Relaxed structures: Ta4MoC4

In Ta4MoC4, every Ta atom was replaced by V or W. Each began in the structure of Ta4MoC4, and the atoms and the lattice relaxed within its symmetry.

Ta4MoC4 (I4/m), relaxed in r2SCAN+rVV10 (our DFT code):
{"group": "I4/m", "cell": {"a": 6.924, "c": 4.438}, "sites": [["C", "8h", 0.0985, 0.6994, 0], ["Mo", "2a", 0, 0, 0], ["Ta", "8h", 0.1065, 0.6943, 0.5]]}

Ta4MoC4 (I4/m), relaxed in SCAN+rVV10 (VASP):
{"group": "I4/m", "cell": {"a": 6.907, "c": 4.427}, "sites": [["C", "8h", 0.0983, 0.6992, 0], ["Mo", "2a", 0, 0, 0], ["Ta", "8h", 0.1068, 0.6944, 0.5]]}

Ta4MoC4 (I4/m), relaxed in HSE06 (our DFT code):
{"group": "I4/m", "cell": {"a": 6.914, "c": 4.432}, "sites": [["C", "8h", 0.0986, 0.7, 0], ["Mo", "2a", 0, 0, 0], ["Ta", "8h", 0.1065, 0.6938, 0.5]]}

V4MoC4 (I4/m), relaxed in PBEsol (our DFT code):
{"group": "I4/m", "cell": {"a": 6.551, "c": 4.109}, "sites": [["C", "8h", 0.1024, 0.696, 0], ["Mo", "2a", 0, 0, 0], ["V", "8h", 0.1111, 0.6857, 0.5]]}

V4MoC4 (I4/m), relaxed in r2SCAN+rVV10 (our DFT code):
{"group": "I4/m", "cell": {"a": 6.587, "c": 4.126}, "sites": [["C", "8h", 0.1022, 0.6963, 0], ["Mo", "2a", 0, 0, 0], ["V", "8h", 0.1122, 0.6848, 0.5]]}

V4MoC4 (I4/m), relaxed in SCAN+rVV10 (VASP):
{"group": "I4/m", "cell": {"a": 6.57, "c": 4.129}, "sites": [["C", "8h", 0.1019, 0.6959, 0], ["Mo", "2a", 0, 0, 0], ["V", "8h", 0.1091, 0.6866, 0.5]]}

V4MoC4 (I4/m), relaxed in HSE06 (our DFT code):
{"group": "I4/m", "cell": {"a": 6.559, "c": 4.091}, "sites": [["C", "8h", 0.102, 0.6962, 0], ["Mo", "2a", 0, 0, 0], ["V", "8h", 0.1139, 0.6832, 0.5]]}

W4MoC4 (I4/m), relaxed in PBEsol (our DFT code):
{"group": "I4/m", "cell": {"a": 6.76, "c": 4.29}, "sites": [["C", "8h", 0.0914, 0.6956, 0], ["Mo", "2a", 0, 0, 0], ["W", "8h", 0.101, 0.7106, 0.5]]}

W4MoC4 (I4/m), relaxed in r2SCAN+rVV10 (our DFT code):
{"group": "I4/m", "cell": {"a": 6.782, "c": 4.29}, "sites": [["C", "8h", 0.0893, 0.695, 0], ["Mo", "2a", 0, 0, 0], ["W", "8h", 0.0982, 0.7165, 0.5]]}

W4MoC4 (I4/m), relaxed in SCAN+rVV10 (VASP):
{"group": "I4/m", "cell": {"a": 6.769, "c": 4.278}, "sites": [["C", "8h", 0.0886, 0.6945, 0], ["Mo", "2a", 0, 0, 0], ["W", "8h", 0.0974, 0.7188, 0.5]]}

W4MoC4 (I4/m), relaxed in HSE06 (our DFT code):
{"group": "I4/m", "cell": {"a": 6.762, "c": 4.277}, "sites": [["C", "8h", 0.0898, 0.6963, 0], ["Mo", "2a", 0, 0, 0], ["W", "8h", 0.0972, 0.7159, 0.5]]}

W4MoC4 (I4/m), held on the lattice of Ta4MoC4, relaxed in r2SCAN (our DFT code):
{"group": "I4/m", "cell": {"a": 6.939, "c": 4.446}, "sites": [["C", "8h", 0.1047, 0.7023, 0], ["Mo", "2a", 0, 0, 0], ["W", "8h", 0.105, 0.6827, 0.5]]}

W4MoC4 (I4/m), held on the lattice of Ta4MoC4, relaxed in PBEsol (our DFT code):
{"group": "I4/m", "cell": {"a": 6.901, "c": 4.424}, "sites": [["C", "8h", 0.104, 0.7019, 0], ["Mo", "2a", 0, 0, 0], ["W", "8h", 0.1055, 0.6846, 0.5]]}

W4MoC4 (I4/m), held on the lattice of Ta4MoC4, relaxed in r2SCAN+rVV10 (our DFT code):
{"group": "I4/m", "cell": {"a": 6.924, "c": 4.438}, "sites": [["C", "8h", 0.1043, 0.7021, 0], ["Mo", "2a", 0, 0, 0], ["W", "8h", 0.1043, 0.684, 0.5]]}

W4MoC4 (I4/m), held on the lattice of Ta4MoC4, relaxed in SCAN+rVV10 (VASP):
{"group": "I4/m", "cell": {"a": 6.907, "c": 4.427}, "sites": [["C", "8h", 0.1045, 0.7027, 0], ["Mo", "2a", 0, 0, 0], ["W", "8h", 0.1018, 0.6842, 0.5]]}

W4MoC4 (I4/m), held on the lattice of Ta4MoC4, relaxed in HSE06 (our DFT code):
{"group": "I4/m", "cell": {"a": 6.914, "c": 4.432}, "sites": [["C", "8h", 0.1045, 0.7038, 0], ["Mo", "2a", 0, 0, 0], ["W", "8h", 0.1027, 0.6823, 0.5]]}
